Relaxed structures: Si2C3

Shear strain was applied to Si2C3 between [110] and [001]. The strain is the decrease of the right angle between them, in hundredths of a radian. Indices refer to the conventional cell of the ordered crystal (I-4m2). On the cubic axes of the simpler crystal in which C and Si aren't told apart, [001] is of the type <100> and [110] is of the type <100>. Only the atoms relaxed in the strained cells.

Si2C3 (I-4m2), +1.8% shear strain between [110] and [001], relaxed in PBE (VASP):
{"group": "C2", "cell": {"a": 4.222, "b": 4.222, "c": 10.883, "beta": 100.15}, "sites": [["C", "2a", 0, 0.9964, 0], ["C", "2b", 0, 0.7492, 0.5], ["C", "4c", 0.1035, 0.2491, 0.7089], ["C", "4c", 0.2063, 0.7508, 0.9179], ["Si", "4c", 0.0947, 0.5012, 0.1872], ["Si", "4c", 0.1982, 0.0011, 0.3955]]}

Si2C3 (I-4m2), +3.6% shear strain between [110] and [001], relaxed in PBE (VASP):
{"group": "C2", "cell": {"a": 4.222, "b": 4.222, "c": 10.847, "beta": 99.15}, "sites": [["C", "2a", 0, 0.9927, 0], ["C", "2b", 0, 0.7483, 0.5], ["C", "4c", 0.1025, 0.2482, 0.7089], ["C", "4c", 0.2036, 0.7516, 0.9178], ["Si", "4c", 0.0959, 0.5025, 0.1873], ["Si", "4c", 0.1988, 0.0022, 0.3955]]}

Si2C3 (I-4m2), +5.4% shear strain between [110] and [001], relaxed in PBE (VASP):
{"group": "C2", "cell": {"a": 4.223, "b": 4.222, "c": 10.812, "beta": 98.15}, "sites": [["C", "2a", 0, 0.9889, 0], ["C", "2b", 0, 0.7475, 0.5], ["C", "4c", 0.1015, 0.2473, 0.7088], ["C", "4c", 0.2008, 0.7524, 0.9176], ["Si", "4c", 0.0972, 0.5038, 0.1874], ["Si", "4c", 0.1993, 0.0033, 0.3956]]}
